Relaxed structures: Sc3In3HfSe8

In Sc3In3HfSe8, every Hf atom was replaced by Ti or Zr. Each began in the structure of Sc3In3HfSe8, and the atoms and the lattice relaxed within its symmetry.

Sc3In3HfSe8 (R-3m), relaxed in PBEsol:
{"group": "R-3m", "cell": {"a": 7.628, "c": 22.619}, "sites": [["Hf", "3b", 0, 0, 0.5], ["In", "9e", 0, 0.5, 0], ["Sc", "9d", 0, 0.5, 0.5], ["Se", "6c", 0, 0, 0.2345], ["Se", "18h", 0.0031, 0.5015, 0.235]]}

Sc3In3TiSe8 (R-3m), relaxed in PBEsol:
{"group": "R-3m", "cell": {"a": 7.559, "c": 22.356}, "sites": [["In", "9e", 0, 0.5, 0], ["Sc", "9d", 0, 0.5, 0.5], ["Se", "6c", 0, 0, 0.2356], ["Se", "18h", 0.0128, 0.5064, 0.2344], ["Ti", "3b", 0, 0, 0.5]]}

Sc3In3ZrSe8 (R-3m), relaxed in PBEsol:
{"group": "R-3m", "cell": {"a": 7.634, "c": 22.548}, "sites": [["In", "9e", 0, 0.5, 0], ["Sc", "9d", 0, 0.5, 0.5], ["Se", "6c", 0, 0, 0.2346], ["Se", "18h", 0.0009, 0.5004, 0.2356], ["Zr", "3b", 0, 0, 0.5]]}
